Relaxed structures: Ni2P2O7

One point defect at a time was put into Ni2P2O7: O vacancy (site 1 of 3); O vacancy (site 2 of 3); O vacancy (site 3 of 3). The perfect cell has 33 atoms. Its lattice was held, and the atoms relaxed.

Ni2P2O7 (C2/m), spin-polarized, not the ground state, relaxed in HSE06:
{"group": "C2/m", "cell": {"a": 6.436, "b": 8.268, "c": 4.476, "beta": 103.06}, "sites": [["Ni", "4g", 0, 0.3141, 0], ["O", "2c", 0, 0, 0.5], ["O", "4i", 0.1205, 0.5, 0.284], ["O", "8j", 0.2283, 0.1533, 0.2229], ["P", "4i", 0.2197, 0, 0.4073]]}

A neutral O vacancy (site 1 of 3) in Ni2P2O7 (C2/m), 33-atom cell, spin-polarized, not the ground state, relaxed in HSE06:
{"group": "C2/m", "cell": {"a": 12.15, "b": 8.268, "c": 6.96, "beta": 95.33}, "sites": [["Ni", "4g", 0, 0.3219, 0], ["Ni", "8j", 0.149, 0.1865, 0.6814], ["O", "4i", 0.0399, 0.5, 0.2031], ["O", "4i", 0.1126, 0, 0.4922], ["O", "4i", 0.178, 0, 0.1743], ["O", "4i", 0.2191, 0, 0.8344], ["O", "8j", 0.0045, 0.1513, 0.2182], ["O", "8j", 0.1417, 0.3478, 0.4787], ["O", "8j", 0.1604, 0.3455, 0.9143], ["P", "4i", 0.0698, 0, 0.2798], ["P", "4i", 0.0765, 0.5, 0.4221], ["P", "4i", 0.2256, 0.5, 0.9598]]}

A neutral O vacancy (site 1 of 3) in Ni2P2O7 (C2/m), 33-atom cell, spin-polarized, not the ground state, relaxed in PBEsol:
{"group": "C2/m", "cell": {"a": 12.017, "b": 8.213, "c": 6.944, "beta": 94.9}, "sites": [["Ni", "4g", 0, 0.322, 0], ["Ni", "8j", 0.1507, 0.1868, 0.6804], ["O", "4i", 0.0396, 0.5, 0.1995], ["O", "4i", 0.113, 0, 0.4949], ["O", "4i", 0.1767, 0, 0.1721], ["O", "4i", 0.2205, 0, 0.8292], ["O", "8j", 0.0022, 0.1544, 0.2197], ["O", "8j", 0.1442, 0.3453, 0.4757], ["O", "8j", 0.1596, 0.3422, 0.9153], ["P", "4i", 0.0678, 0, 0.2815], ["P", "4i", 0.0775, 0.5, 0.4206], ["P", "4i", 0.2246, 0.5, 0.9625]]}

A neutral O vacancy (site 1 of 3) in Ni2P2O7 (C2/m), 33-atom cell, spin-polarized, not the ground state, relaxed in r2SCAN:
{"group": "C2/m", "cell": {"a": 12.093, "b": 8.233, "c": 6.959, "beta": 95.3}, "sites": [["Ni", "4g", 0, 0.3212, 0], ["Ni", "8j", 0.1515, 0.1867, 0.68], ["O", "4i", 0.0393, 0.5, 0.2013], ["O", "4i", 0.1135, 0, 0.4919], ["O", "4i", 0.1759, 0, 0.1703], ["O", "4i", 0.2207, 0, 0.8318], ["O", "8j", 0.0027, 0.1525, 0.2196], ["O", "8j", 0.1437, 0.3469, 0.4756], ["O", "8j", 0.1606, 0.3442, 0.9139], ["P", "4i", 0.0686, 0, 0.28], ["P", "4i", 0.0771, 0.5, 0.4205], ["P", "4i", 0.2256, 0.5, 0.9608]]}

A neutral O vacancy (site 2 of 3) in Ni2P2O7 (C2/m), 33-atom cell, spin-polarized, not the ground state, relaxed in HSE06:
32
Lattice="-5.4391 0 -4.3424 -4.2151 -4.134 4.3748 -4.2151 4.134 4.3748" pbc="T T T"
P -4.299 0 -2.436
O -5.872 0 -2.014
P -7.401 0 -1.75
O -7.713 -1.267 -0.957
O -7.713 1.267 -0.957
Ni -6.509 -2.593 0.035
Ni -9.652 -1.548 0.042
Ni -9.652 1.548 0.042
Ni -6.509 2.593 0.035
O -5.136 -1.264 0.946
O -5.136 1.264 0.946
O -8.409 -2.876 1.007
O -8.409 2.876 1.007
O -2.657 0 1.218
O -9.193 0 1.275
P -5.404 0 1.761
O -6.931 0 2.064
P -8.411 0 2.588
O -4.736 0 3.128
O -11.144 0 3.154
O -5.547 -2.865 3.389
O -8.62 -1.265 3.401
O -8.62 1.265 3.401
O -5.547 2.865 3.389
Ni -7.44 -2.6 4.38
Ni -7.44 2.6 4.38
O -6.224 -1.266 5.358
O -6.224 1.266 5.358
O -10.164 0 5.615
P -6.452 0 6.167
O -7.953 0 6.636
P -9.473 0 6.973

A neutral O vacancy (site 2 of 3) in Ni2P2O7 (C2/m), 33-atom cell, spin-polarized, not the ground state, relaxed in PBEsol:
32
Lattice="-5.4087 0 -4.355 -4.1546 -4.1067 4.341 -4.1546 4.1067 4.341" pbc="T T T"
P -4.238 0 -2.446
O -5.784 0 -1.943
P -7.343 0 -1.762
O -7.664 -1.287 -0.98
O -7.664 1.287 -0.98
Ni -6.43 -2.577 -0.012
Ni -9.576 -1.532 0.003
Ni -9.576 1.532 0.003
Ni -6.43 2.577 -0.012
O -5.07 -1.274 0.92
O -5.07 1.274 0.92
O -8.31 -2.831 0.969
O -8.31 2.831 0.969
O -9.11 0 1.214
O -2.583 0 1.184
P -5.331 0 1.741
O -6.857 0 2.082
P -8.357 0 2.562
O -11.041 0 3.106
O -4.634 0 3.11
O -5.487 -2.823 3.346
O -5.487 2.823 3.346
O -8.582 -1.284 3.369
O -8.582 1.284 3.369
Ni -7.361 -2.655 4.302
Ni -7.361 2.655 4.302
O -6.094 -1.287 5.285
O -6.094 1.287 5.285
O -10.107 0 5.543
P -6.331 0 6.086
O -7.86 0 6.485
P -9.366 0 6.895

A neutral O vacancy (site 2 of 3) in Ni2P2O7 (C2/m), 33-atom cell, spin-polarized, not the ground state, relaxed in r2SCAN:
32
Lattice="-5.4363 0 -4.3447 -4.195 -4.1164 4.3548 -4.195 4.1164 4.3548" pbc="T T T"
P -4.287 0 -2.428
O -5.85 0 -1.981
P -7.393 0 -1.757
O -7.71 -1.274 -0.969
O -7.71 1.274 -0.969
Ni -6.477 -2.579 0.01
Ni -9.638 -1.545 0.023
Ni -9.638 1.545 0.023
Ni -6.477 2.579 0.01
O -5.115 -1.266 0.937
O -5.115 1.266 0.937
O -8.376 -2.854 0.999
O -8.376 2.854 0.999
O -9.169 0 1.242
O -2.627 0 1.2
P -5.385 0 1.753
O -6.913 0 2.064
P -8.401 0 2.566
O -11.115 0 3.124
O -4.709 0 3.119
O -5.53 -2.843 3.361
O -8.62 -1.27 3.379
O -8.62 1.27 3.379
O -5.53 2.843 3.361
Ni -7.417 -2.616 4.332
Ni -7.417 2.616 4.332
O -6.183 -1.273 5.321
O -6.183 1.273 5.321
O -10.134 0 5.567
P -6.413 0 6.128
O -7.919 0 6.582
P -9.437 0 6.925

A neutral O vacancy (site 3 of 3) in Ni2P2O7 (C2/m), 33-atom cell, spin-polarized, not the ground state, relaxed in HSE06:
32
Lattice="-5.4391 0 -4.3424 -4.2151 -4.134 4.3748 -4.2151 4.134 4.3748" pbc="T T T"
P -4.644 0.017 -2.52
O -5.99 -0.684 -1.719
P -7.496 -0.181 -1.594
O -3.723 0.016 -1.246
O -7.601 1.152 -0.857
O -8.018 -1.38 -0.785
Ni -9.618 1.577 0.024
Ni -6.512 2.676 0.054
O -4.957 -1.263 0.952
O -5.234 1.267 0.977
O -8.436 2.903 0.989
O -9.213 -0.006 1.287
O -2.581 -0.007 1.32
P -5.398 -0.033 1.74
O -6.926 -0.325 1.968
P -8.366 -0.1 2.548
O -4.799 0.059 3.137
O -11.147 0.108 3.158
O -5.41 2.961 3.305
O -5.584 -2.781 3.411
O -8.704 -1.32 3.382
O -8.399 1.18 3.369
Ni -10.25 1.683 4.094
Ni -7.272 2.675 4.33
Ni -7.49 -2.62 4.409
Ni -4.436 -1.48 4.421
O -6.102 1.345 5.331
O -6.314 -1.187 5.4
O -10.177 0.163 5.562
P -6.453 0.123 6.166
O -7.953 0.295 6.566
P -9.473 0.138 6.92

A neutral O vacancy (site 3 of 3) in Ni2P2O7 (C2/m), 33-atom cell, spin-polarized, not the ground state, relaxed in PBEsol:
32
Lattice="-5.4087 0 -4.355 -4.1546 -4.1067 4.341 -4.1546 4.1067 4.341" pbc="T T T"
P -4.607 0.011 -2.528
O -5.942 -0.722 -1.704
P -7.46 -0.19 -1.613
O -3.671 0.017 -1.244
O -7.55 1.159 -0.875
O -7.994 -1.406 -0.815
Ni -9.507 1.562 -0.025
Ni -6.44 2.673 0.011
O -4.844 -1.289 0.919
O -5.182 1.269 0.937
O -8.328 2.863 0.939
O -9.14 -0.003 1.226
O -2.531 0.005 1.284
P -5.32 -0.049 1.7
O -6.849 -0.407 1.899
P -8.283 -0.115 2.496
O -11.024 0.126 3.119
O -4.737 0.067 3.118
O -8.654 -1.346 3.33
O -8.262 1.174 3.324
O -5.337 2.933 3.263
O -5.565 -2.724 3.381
Ni -10.109 1.684 4.02
Ni -7.157 2.667 4.284
Ni -7.416 -2.601 4.369
Ni -4.408 -1.465 4.395
O -5.973 1.376 5.279
O -6.244 -1.19 5.363
O -10.086 0.179 5.474
P -6.349 0.145 6.118
O -7.856 0.369 6.493
P -9.378 0.158 6.847

A neutral O vacancy (site 3 of 3) in Ni2P2O7 (C2/m), 33-atom cell, spin-polarized, not the ground state, relaxed in r2SCAN:
32
Lattice="-5.4363 0 -4.3447 -4.195 -4.1164 4.3548 -4.195 4.1164 4.3548" pbc="T T T"
P -4.641 0.021 -2.527
O -5.982 -0.701 -1.714
P -7.492 -0.187 -1.605
O -3.716 0.028 -1.252
O -7.592 1.151 -0.866
O -8.021 -1.391 -0.803
Ni -9.589 1.57 -0.003
Ni -6.488 2.668 0.032
O -4.909 -1.274 0.939
O -5.225 1.26 0.964
O -8.405 2.892 0.959
O -9.192 -0.005 1.259
O -2.56 -0.001 1.302
P -5.377 -0.047 1.726
O -6.905 -0.379 1.931
P -8.339 -0.108 2.518
O -11.114 0.117 3.135
O -4.792 0.055 3.132
O -8.344 1.178 3.336
O -5.386 2.948 3.278
O -5.588 -2.752 3.39
O -8.699 -1.323 3.361
Ni -10.202 1.685 4.053
Ni -7.232 2.668 4.299
Ni -7.471 -2.603 4.391
Ni -4.426 -1.488 4.418
O -6.054 1.357 5.305
O -6.298 -1.184 5.383
O -10.145 0.171 5.514
P -6.421 0.136 6.141
O -7.922 0.336 6.529
P -9.442 0.15 6.876
